Crystal record: ZnCd2HgS4 (P-42m)

ZnCd2HgS4 was derived from Cd3HgS4 (P-43m) by replacing 33.3% of the Cd by Zn in an ordered pattern.

How was it computed?
HSE06: hybrid DFT (our DFT code), gave the structure
r2SCAN: meta-GGA DFT (our DFT code), relaxed for itself
PET-OMat-S: machine-learned potential, relaxed for itself

Computing times, on virtual CPUs of a shared AMD EPYC server
Method | k-points | One run
HSE06 (our DFT code) | 4×4×4 | 1.7 min on 2 CPUs
r2SCAN (our DFT code) | 4×4×4 | 45 s on 1 CPU
HLE17 (VASP) | 4×4×4 | not given
GLLB-SC (GPAW) | 4×4×4 | not given
revM11 (VASP) | 3×3×3 | not given
PET-OMat-S | n/a | under 1 s on 1 CPU
One run is the wall time to compute the 8-atom cell from scratch, at fixed geometry with those k-points, plus any analysis of its bands, orbitals and charges, which differs between methods.

Spin-orbit coupling is left out of the properties listed below, though the crystal holds Hg. The formation energy's elemental references include the S8 molecule.

Where are the atoms?
The crystal is tetragonal, P-42m (No. 111), with a = 5.779 Å, c = 5.772 Å. Its sites are S 4n (0.264, 0.736, 0.239); Zn 1d (1/2, 1/2, 0); Cd 2f (0, 1/2, 1/2); Hg 1a (0, 0, 0).

What does the calculation predict?
Band gap (eV): HSE06 gives 1.78, r2SCAN gives 1.18
Formation energy (eV/atom): HSE06 gives −0.687, r2SCAN gives −0.707, PET-OMat-S gives −0.548
Volume per atom (Å³): HSE06 gives 24.10, r2SCAN gives 23.94, PET-OMat-S gives 24.72
Bulk modulus (GPa): PET-OMat-S gives 56
Harmonic-mean electron mass (m_e): r2SCAN gives 0.131

In HSE06 the gap is direct. revM11 typically makes a semiconductor's gap 4.3 eV too wide. The hybrid revM11 in the program VASP disagrees on the band gap, giving 6.32 eV. Local-orbital rev-vdW-DF2 in the program CP2K disagrees on the band gap, giving 0.59 eV.

What is known of its stability?
At 0 K, HSE06 finds no imaginary vibration at the zone centre, though local-orbital rev-vdW-DF2 in the program CP2K finds it unstable, with imaginary vibration at the zone centre (down to 53i cm⁻¹). Its HSE06 energy of mixing from Cd3HgS4 and Zn3HgS4 in the P-43m structure is +5 meV/atom.